Orthorhombic K4Bi2O5 from first principles

K4Bi2O5 was built from K4Sb2O5 (Amm2) by replacing Sb by Bi.

The geometry is from PBE (VASP, 520 eV cutoff) under symmetry constraints. Values from the machine-learned potential MACE-MPA-0 follow a separate relaxation.

Computing times, on virtual CPUs of a shared server
Method | k-points | One run
PBE (VASP) | 7×4×7 | 3.1 min on 4 CPUs
SCAN (VASP) | 7×4×7 | 5.9 min on 4 CPUs
MACE-MPA-0 | n/a | under 1 s on 1 CPU
One run is the wall time to compute the 11-atom cell from scratch, at fixed geometry with those k-points, plus any analysis of its bands, orbitals and charges, which differs between methods.

{"space_group": "Amm2 (No. 38)", "abc_angstrom": [6.549, 4.092, 18.939], "angles": [90, 90, 90], "sites": [["O", "4c", 0.2643, 0, 0.6573], ["O", "4c", 0.2319, 0, 0.3473], ["O", "2b", 0.5, 0, 0.0391], ["K", "2b", 0.5, 0, 0.8959], ["K", "2a", 0, 0, 0.109], ["K", "2b", 0.5, 0, 0.2339], ["K", "2a", 0, 0, 0.7637], ["Bi", "2b", 0.5, 0, 0.5839], ["Bi", "2a", 0, 0, 0.4193]]}

Property | Method and value
Formation energy (eV/atom) | PBE gives −1.284, MACE-MPA-0 gives −1.388
Volume per atom (Å³) | PBE gives 23.07, MACE-MPA-0 gives 23.02

It has no band gap in PBE.

At 0 K, MACE-MPA-0 finds it unstable, with imaginary vibration at the zone centre (down to 55i cm⁻¹).